Relaxed structures: CaB2SiO6

The amount of Ga in CaB2SiO6 was varied, by putting it in place of one B atom in cells of 70, 40 and 20 atoms. In each cell the atoms and the lattice relaxed.

Ga substituting for B in CaB2SiO6 (R-3), 7.14% Ga, relaxed in r2SCAN (VASP):
{"group": "R3", "cell": {"a": 12.301, "c": 15.38}, "sites": [["B", "3a", 0, 0, 0.6257], ["B", "9b", 0.0419, 0.2326, 0.7537], ["B", "9b", 0.0482, 0.2377, 0.2927], ["B", "9b", 0.1421, 0.7118, 0.0879], ["B", "9b", 0.1486, 0.7192, 0.6287], ["Ca", "3a", 0, 0, 0.8499], ["Ca", "9b", 0.046, 0.2336, 0.5238], ["Ca", "9b", 0.1427, 0.7089, 0.8568], ["Ga", "3a", 0, 0, 0.0513], ["O", "9b", 0.0013, 0.6397, 0.2901], ["O", "9b", 0.0081, 0.3525, 0.4222], ["O", "9b", 0.0194, 0.8988, 0.621], ["O", "9b", 0.0207, 0.5393, 0.7582], ["O", "9b", 0.0385, 0.5932, 0.0921], ["O", "9b", 0.0459, 0.8877, 0.9642], ["O", "9b", 0.0666, 0.1365, 0.2916], ["O", "9b", 0.076, 0.5733, 0.4253], ["O", "9b", 0.1152, 0.3756, 0.9549], ["O", "9b", 0.1347, 0.0722, 0.4271], ["O", "9b", 0.1449, 0.0215, 0.0989], ["O", "9b", 0.1516, 0.3572, 0.2869], ["O", "9b", 0.16, 0.4067, 0.6212], ["O", "9b", 0.1666, 0.0558, 0.7562], ["Si", "3a", 0, 0, 0.3585], ["Si", "9b", 0.0455, 0.2472, 0.0285], ["Si", "9b", 0.1405, 0.7114, 0.3564]]}

Ga substituting for B in CaB2SiO6 (R-3), 7.14% Ga, relaxed in PBEsol (VASP):
{"group": "R3", "cell": {"a": 12.301, "c": 15.331}, "sites": [["B", "3a", 0, 0, 0.6257], ["B", "9b", 0.0421, 0.2327, 0.7536], ["B", "9b", 0.0484, 0.2379, 0.2928], ["B", "9b", 0.1421, 0.7118, 0.0879], ["B", "9b", 0.1484, 0.7189, 0.6288], ["Ca", "3a", 0, 0, 0.85], ["Ca", "9b", 0.0461, 0.2339, 0.5238], ["Ca", "9b", 0.1428, 0.7093, 0.8569], ["Ga", "3a", 0, 0, 0.0523], ["O", "9b", 0.001, 0.6405, 0.2898], ["O", "9b", 0.0083, 0.352, 0.4224], ["O", "9b", 0.0207, 0.8993, 0.6207], ["O", "9b", 0.0217, 0.5407, 0.7586], ["O", "9b", 0.039, 0.5923, 0.0924], ["O", "9b", 0.0462, 0.8882, 0.9639], ["O", "9b", 0.068, 0.137, 0.2913], ["O", "9b", 0.0748, 0.5731, 0.4255], ["O", "9b", 0.1162, 0.3761, 0.9546], ["O", "9b", 0.1352, 0.0712, 0.4274], ["O", "9b", 0.1455, 0.0226, 0.0995], ["O", "9b", 0.1514, 0.3581, 0.2865], ["O", "9b", 0.1596, 0.406, 0.6207], ["O", "9b", 0.1654, 0.0553, 0.7565], ["Si", "3a", 0, 0, 0.3585], ["Si", "9b", 0.0456, 0.2469, 0.0282], ["Si", "9b", 0.1405, 0.7113, 0.3563]]}

Ga substituting for B in CaB2SiO6 (R-3), 12.5% Ga, relaxed in r2SCAN (VASP):
{"group": "R3", "cell": {"a": 9.334, "c": 15.454}, "sites": [["B", "3a", 0, 0, 0.7319], ["B", "9b", 0.1619, 0.3335, 0.6029], ["B", "9b", 0.1621, 0.8274, 0.0618], ["Ca", "3a", 0, 0, 0.5064], ["Ca", "9b", 0.1677, 0.3381, 0.8336], ["Ga", "3a", 0, 0, 0.3071], ["O", "9b", 0.0021, 0.3011, 0.5982], ["O", "9b", 0.0158, 0.8191, 0.6019], ["O", "9b", 0.0318, 0.6685, 0.0699], ["O", "9b", 0.0352, 0.8425, 0.2607], ["O", "9b", 0.04, 0.1759, 0.0655], ["O", "9b", 0.1496, 0.4729, 0.0611], ["O", "9b", 0.1619, 0.0319, 0.7354], ["O", "9b", 0.1738, 0.1335, 0.9312], ["Si", "3a", 0, 0, 0.9982], ["Si", "9b", 0.1661, 0.8214, 0.3298]]}

Ga substituting for B in CaB2SiO6 (R-3), 12.5% Ga, relaxed in PBEsol (VASP):
{"group": "R3", "cell": {"a": 9.335, "c": 15.399}, "sites": [["B", "3a", 0, 0, 0.7319], ["B", "9b", 0.1621, 0.3336, 0.603], ["B", "9b", 0.1624, 0.8278, 0.0617], ["Ca", "3a", 0, 0, 0.5064], ["Ca", "9b", 0.168, 0.3379, 0.8337], ["Ga", "3a", 0, 0, 0.3059], ["O", "9b", 0.0022, 0.3026, 0.5979], ["O", "9b", 0.0157, 0.8202, 0.6016], ["O", "9b", 0.0311, 0.6688, 0.0703], ["O", "9b", 0.0341, 0.8414, 0.2601], ["O", "9b", 0.0385, 0.1758, 0.0659], ["O", "9b", 0.1497, 0.4736, 0.0615], ["O", "9b", 0.1619, 0.0309, 0.7359], ["O", "9b", 0.1737, 0.135, 0.9311], ["Si", "3a", 0, 0, 0.9983], ["Si", "9b", 0.1662, 0.8219, 0.3301]]}

Ga substituting for B in CaB2SiO6 (R-3), 25% Ga, relaxed in r2SCAN (VASP):
20
Lattice="2.365 4.0963 0 -4.73 0 0 -2.365 -1.3654 10.3512" pbc="T T T"
O -3.051 -0.102 1.479
O -0.751 1.505 1.479
O -3.293 2.693 1.479
Ga -2.365 1.365 2.302
Si 0 2.731 2.273
B -4.73 0 3.544
O -1.408 -0.063 3.606
O -4.08 1.251 3.606
O -1.607 2.908 3.606
Ca -2.365 1.365 5.386
O -3.313 -0.363 6.691
O -0.395 1.409 6.691
O -3.388 3.05 6.691
B 0 2.731 6.767
Si -4.73 0 7.772
B -2.365 1.365 8.728
O -1.435 0.345 8.767
O -3.714 1.071 8.767
O -1.946 2.681 8.767
Ca 0 2.731 10.287

Ga substituting for B in CaB2SiO6 (R-3), 25% Ga, relaxed in PBEsol (VASP):
20
Lattice="2.3634 4.0935 0 -4.7268 0 0 -2.3634 -1.3645 10.3012" pbc="T T T"
O -3.064 -0.116 1.475
O -0.73 1.498 1.475
O -3.295 2.712 1.475
Ga -2.363 1.364 2.228
Si 0 2.729 2.331
B -4.727 0 3.513
O -1.412 -0.083 3.596
O -4.093 1.265 3.596
O -1.585 2.912 3.596
Ca -2.363 1.364 5.345
O -3.301 -0.346 6.65
O -0.413 1.408 6.65
O -3.376 3.031 6.65
B 0 2.729 6.732
Si -4.727 0 7.732
O -1.443 0.33 8.729
O -3.72 1.084 8.729
B -2.363 1.364 8.686
O -1.928 2.679 8.729
Ca 0 2.729 10.244
